Relaxed structures: SnGeO4

Films of SnGeO4 were cut with (100) or (110) faces. Each has the bulk's composition, and bare surfaces. Indices refer to the conventional cell of the ordered crystal (I41md). On the tetragonal axes of the simpler crystal in which Ge and Sn aren't told apart, (100) is of the type {110} and (110) is of the type {100}. The in-plane lattice was held at the bulk's, and all atoms relaxed.

SnGeO4 (I41md), relaxed in HSE06 (our DFT code):
{"group": "I4_1md", "cell": {"a": 6.502, "c": 6.052}, "sites": [["Ge", "4a", 0, 0, 0.7523], ["O", "8b", 0, 0.306, 0.7667], ["O", "8b", 0, 0.31, 0.2324], ["Sn", "4a", 0, 0, 0.2494]]}

SnGeO4 (I41md), relaxed in r2SCAN+D3(BJ) (our DFT code):
{"group": "I4_1md", "cell": {"a": 6.487, "c": 6.067}, "sites": [["Ge", "4a", 0, 0, 0.7524], ["O", "8b", 0, 0.3052, 0.7667], ["O", "8b", 0, 0.3097, 0.2323], ["Sn", "4a", 0, 0, 0.2495]]}

SnGeO4 (I41md), relaxed in optB88-vdW (SIESTA):
{"group": "I4_1md", "cell": {"a": 6.641, "c": 6.248}, "sites": [["Ge", "4a", 0, 0, 0.7521], ["O", "8b", 0, 0.3064, 0.7664], ["O", "8b", 0, 0.3108, 0.2327], ["Sn", "4a", 0, 0, 0.2496]]}

The (100) surface of SnGeO4 (I41md), 9.8 Å film, relaxed in HSE06 (our DFT code):
36
Lattice="6.5021 0 0 0 6.0523 0 0 0 22.0608" pbc="T T F"
O 3.251 3.099 6.478
O 3.251 5.88 6.601
O 1.174 1.614 7.574
O 5.328 1.614 7.574
Ge 3.251 4.443 7.625
Sn 3.251 1.507 7.654
O 1.208 4.41 7.699
O 5.294 4.41 7.699
Sn 0 6.035 7.812
Ge 0 3.006 7.957
O 3.251 3.134 8.999
O 3.251 0.002 9.133
O 0 0.131 9.781
O 0 2.938 9.775
Ge 3.251 0.041 11.03
Ge 0 1.504 11.03
O 1.927 1.486 11.03
O 4.575 1.486 11.03
Sn 3.251 3.06 11.03
Sn 0 4.582 11.03
O 1.987 4.654 11.03
O 4.515 4.654 11.03
O 0 0.131 12.28
O 0 2.938 12.286
O 3.251 0.002 12.928
O 3.251 3.134 13.061
Ge 0 3.006 14.104
Sn 0 6.035 14.249
Sn 3.251 1.507 14.407
O 1.208 4.41 14.362
Ge 3.251 4.443 14.435
O 5.294 4.41 14.362
O 1.174 1.614 14.487
O 5.328 1.614 14.487
O 3.251 5.88 15.46
O 3.251 3.099 15.583

The (100) surface of SnGeO4 (I41md), 9.8 Å film, relaxed in optB88-vdW (SIESTA):
36
Lattice="6.6408 0 0 0 6.2478 0 0 0 22.0608" pbc="T T F"
O 3.32 3.225 6.379
O 3.32 6.081 6.484
O 1.205 1.679 7.458
O 5.435 1.679 7.458
Sn 3.32 1.561 7.594
O 1.244 4.557 7.634
Ge 3.32 4.609 7.574
O 5.396 4.557 7.634
Sn 0 6.237 7.72
Ge 0 3.109 7.886
O 3.32 3.214 8.959
O 3.32 6.224 9.074
O 0 0.131 9.754
O 0 3.023 9.753
Ge 3.32 0.028 11.03
Ge 0 1.541 11.03
O 1.975 1.516 11.03
O 4.665 1.516 11.03
Sn 3.32 3.144 11.03
Sn 0 4.724 11.03
O 2.036 4.794 11.03
O 4.605 4.794 11.03
O 0 0.131 12.307
O 0 3.023 12.307
O 3.32 6.224 12.987
O 3.32 3.214 13.102
Ge 0 3.109 14.174
Sn 0 6.237 14.341
O 1.244 4.557 14.427
O 5.396 4.557 14.427
Sn 3.32 1.561 14.467
Ge 3.32 4.609 14.487
O 1.205 1.679 14.603
O 5.435 1.679 14.603
O 3.32 6.081 15.577
O 3.32 3.225 15.682

The (110) surface of SnGeO4 (I41md), 9.2 Å film, relaxed in HSE06 (our DFT code):
24
Lattice="5.5042 -0.0098 0 -2.1677 5.0594 0 0 0 21.7142" pbc="T T F"
O 1.241 4.754 6.392
O -0.611 2.004 6.46
Sn -0.16 3.722 7.349
Ge 3.704 1.117 7.466
O 1.985 0.625 8.126
O 3.609 3.003 8.301
O 4.698 0.407 8.854
O 1.006 3.11 8.862
Sn 0.891 1.248 9.702
Ge 2.572 3.737 9.695
O 2.514 2.094 10.566
O -1.429 4.477 10.596
O -0.238 2.099 11.148
O 1.323 4.472 11.118
Sn 3.643 1.243 12.012
Ge -0.18 3.742 12.02
O 1.946 0.412 12.86
O 3.758 3.105 12.852
O 0.857 3.008 13.413
O 4.737 0.62 13.588
Ge 0.951 1.122 14.249
Sn 2.592 3.717 14.365
O 2.141 1.999 15.254
O -1.511 4.759 15.322

The (110) surface of SnGeO4 (I41md), 9.2 Å film, relaxed in r2SCAN (our DFT code):
24
Lattice="5.5125 -0.0024 0 -2.1641 5.0699 0 0 0 21.7142" pbc="T T F"
O 1.268 4.763 6.39
O -0.591 1.996 6.459
Sn -0.159 3.736 7.341
Ge 3.711 1.128 7.462
O 1.98 0.635 8.113
O 3.611 3.018 8.294
O 4.697 0.417 8.861
O 1.002 3.127 8.867
Sn 0.891 1.254 9.699
Ge 2.574 3.752 9.697
O 2.526 2.098 10.558
O -1.419 4.481 10.592
O 1.338 4.48 11.123
O -0.23 2.1 11.156
Sn 3.647 1.252 12.015
Ge -0.183 3.753 12.017
O 3.758 3.126 12.847
O 1.941 0.418 12.854
O 0.855 3.019 13.42
O 4.736 0.634 13.601
Ge 0.955 1.129 14.252
Sn 2.597 3.735 14.373
O 2.165 1.995 15.255
O -1.488 4.764 15.325

The (110) surface of SnGeO4 (I41md), 9.2 Å film, relaxed in r2SCAN+D3(BJ) (our DFT code):
24
Lattice="5.499 0.0024 0 -2.1545 5.0594 0 0 0 21.7142" pbc="T T F"
O 1.276 4.752 6.395
O -0.583 1.989 6.463
Sn -0.156 3.73 7.342
Ge 3.703 1.131 7.465
O 1.97 0.64 8.108
O 3.601 3.017 8.292
O 4.681 0.423 8.868
O 0.995 3.127 8.875
Sn 0.89 1.252 9.699
Ge 2.569 3.748 9.7
O 2.527 2.093 10.553
O -1.406 4.469 10.588
O 1.344 4.47 11.127
O -0.223 2.092 11.161
Sn 3.639 1.253 12.015
Ge -0.181 3.747 12.015
O 1.931 0.422 12.846
O 3.745 3.128 12.839
O 0.851 3.016 13.422
O 4.719 0.641 13.607
Ge 0.953 1.129 14.249
Sn 2.594 3.732 14.372
O 2.167 1.99 15.251
O -1.473 4.751 15.319

The (110) surface of SnGeO4 (I41md), 9.2 Å film, relaxed in optB88-vdW (SIESTA):
24
Lattice="5.6399 0.0177 0 -2.1957 5.195 0 0 0 21.7142" pbc="T T F"
O 1.367 4.875 6.304
O -0.558 2.026 6.361
Sn -0.138 3.835 7.261
Ge 3.801 1.182 7.39
O 1.971 0.689 7.975
O 3.669 3.128 8.177
O 4.768 0.472 8.868
O 0.994 3.235 8.885
Sn 0.923 1.279 9.67
Ge 2.657 3.851 9.661
O 2.627 2.133 10.502
O -1.416 4.573 10.544
O -0.193 2.124 11.213
O 1.404 4.582 11.17
Sn 3.743 1.287 12.044
Ge -0.163 3.842 12.053
O 1.948 0.463 12.847
O 3.813 3.244 12.83
O 0.849 3.119 13.537
O 4.791 0.698 13.739
Ge 0.981 1.173 14.324
Sn 2.682 3.844 14.453
O 2.262 2.034 15.353
O -1.453 4.866 15.41
